Relaxed structures: La2Sn2O7

A uniaxial stress strained La2Sn2O7 along [001]. Positive strain is tensile. Indices refer to the conventional cell of the ordered crystal (Fd-3m). The atoms and the rest of the lattice relaxed, so that the only stress is the imposed one.

La2Sn2O7 (Fd-3m), relaxed in revTPSS (VASP):
{"group": "Fd-3m", "origin": 2, "cell": {"a": 10.755}, "sites": [["La", "16c", 0, 0, 0], ["O", "8a", 0.125, 0.125, 0.125], ["O", "48f", 0.0815, 0.375, 0.875], ["Sn", "16d", 0, 0, 0.5]]}

La2Sn2O7 (Fd-3m), -1% uniaxial strain along [001], relaxed in r2SCAN (our DFT code):
{"group": "I4_1/amd", "origin": 2, "cell": {"a": 7.609, "c": 10.621}, "sites": [["La", "8d", 0, 0, 0.5], ["O", "4b", 0, 0.25, 0.375], ["O", "8e", 0, 0.25, 0.0801], ["O", "16g", 0.2048, 0.0452, 0.875], ["Sn", "8c", 0, 0, 0]]}

La2Sn2O7 (Fd-3m), -1% uniaxial strain along [001], relaxed in PBEsol (our DFT code):
{"group": "I4_1/amd", "origin": 2, "cell": {"a": 7.586, "c": 10.589}, "sites": [["La", "8d", 0, 0, 0.5], ["O", "4b", 0, 0.25, 0.375], ["O", "8e", 0, 0.25, 0.0821], ["O", "16g", 0.2069, 0.0431, 0.875], ["Sn", "8c", 0, 0, 0]]}

La2Sn2O7 (Fd-3m), -1% uniaxial strain along [001], relaxed in revTPSS (VASP):
{"group": "I4_1/amd", "origin": 2, "cell": {"a": 7.628, "c": 10.647}, "sites": [["La", "8d", 0, 0, 0.5], ["O", "4b", 0, 0.25, 0.375], ["O", "8e", 0, 0.25, 0.0816], ["O", "16g", 0.2065, 0.0435, 0.875], ["Sn", "8c", 0, 0, 0]]}

La2Sn2O7 (Fd-3m), -2% uniaxial strain along [001], relaxed in r2SCAN (our DFT code):
{"group": "I4_1/amd", "origin": 2, "cell": {"a": 7.633, "c": 10.514}, "sites": [["La", "8d", 0, 0, 0.5], ["O", "4b", 0, 0.25, 0.375], ["O", "8e", 0, 0.25, 0.0803], ["O", "16g", 0.2048, 0.0452, 0.875], ["Sn", "8c", 0, 0, 0]]}

La2Sn2O7 (Fd-3m), -2% uniaxial strain along [001], relaxed in PBEsol (our DFT code):
{"group": "I4_1/amd", "origin": 2, "cell": {"a": 7.61, "c": 10.482}, "sites": [["La", "8d", 0, 0, 0.5], ["O", "4b", 0, 0.25, 0.375], ["O", "8e", 0, 0.25, 0.0822], ["O", "16g", 0.2069, 0.0431, 0.875], ["Sn", "8c", 0, 0, 0]]}

La2Sn2O7 (Fd-3m), -2% uniaxial strain along [001], relaxed in revTPSS (VASP):
{"group": "I4_1/amd", "origin": 2, "cell": {"a": 7.652, "c": 10.54}, "sites": [["La", "8d", 0, 0, 0.5], ["O", "4b", 0, 0.25, 0.375], ["O", "8e", 0, 0.25, 0.0817], ["O", "16g", 0.2065, 0.0435, 0.875], ["Sn", "8c", 0, 0, 0]]}

La2Sn2O7 (Fd-3m), -3% uniaxial strain along [001], relaxed in r2SCAN (our DFT code):
{"group": "I4_1/amd", "origin": 2, "cell": {"a": 7.657, "c": 10.406}, "sites": [["La", "8d", 0, 0, 0.5], ["O", "4b", 0, 0.25, 0.375], ["O", "8e", 0, 0.25, 0.0804], ["O", "16g", 0.2048, 0.0452, 0.875], ["Sn", "8c", 0, 0, 0]]}

La2Sn2O7 (Fd-3m), -3% uniaxial strain along [001], relaxed in PBEsol (our DFT code):
{"group": "I4_1/amd", "origin": 2, "cell": {"a": 7.635, "c": 10.375}, "sites": [["La", "8d", 0, 0, 0.5], ["O", "4b", 0, 0.25, 0.375], ["O", "8e", 0, 0.25, 0.0823], ["O", "16g", 0.2069, 0.0431, 0.875], ["Sn", "8c", 0, 0, 0]]}

La2Sn2O7 (Fd-3m), -3% uniaxial strain along [001], relaxed in revTPSS (VASP):
{"group": "I4_1/amd", "origin": 2, "cell": {"a": 7.677, "c": 10.432}, "sites": [["La", "8d", 0, 0, 0.5], ["O", "4b", 0, 0.25, 0.375], ["O", "8e", 0, 0.25, 0.0817], ["O", "16g", 0.2065, 0.0435, 0.875], ["Sn", "8c", 0, 0, 0]]}

La2Sn2O7 (Fd-3m), -3% uniaxial strain along [001], other dimensions held, relaxed in r2SCAN (our DFT code):
{"group": "I4_1/amd", "origin": 2, "cell": {"a": 7.586, "c": 10.406}, "sites": [["La", "8d", 0, 0, 0.5], ["O", "4b", 0, 0.25, 0.375], ["O", "8e", 0, 0.25, 0.0805], ["O", "16g", 0.2052, 0.0448, 0.875], ["Sn", "8c", 0, 0, 0]]}

La2Sn2O7 (Fd-3m), -3% uniaxial strain along [001], other dimensions held, relaxed in PBEsol (our DFT code):
{"group": "I4_1/amd", "origin": 2, "cell": {"a": 7.563, "c": 10.375}, "sites": [["La", "8d", 0, 0, 0.5], ["O", "4b", 0, 0.25, 0.375], ["O", "8e", 0, 0.25, 0.0824], ["O", "16g", 0.2072, 0.0428, 0.875], ["Sn", "8c", 0, 0, 0]]}

La2Sn2O7 (Fd-3m), -3% uniaxial strain along [001], other dimensions held, relaxed in revTPSS (VASP):
{"group": "I4_1/amd", "origin": 2, "cell": {"a": 7.605, "c": 10.432}, "sites": [["La", "8d", 0, 0, 0.5], ["O", "4b", 0, 0.25, 0.375], ["O", "8e", 0, 0.25, 0.0819], ["O", "16g", 0.2069, 0.0431, 0.875], ["Sn", "8c", 0, 0, 0]]}
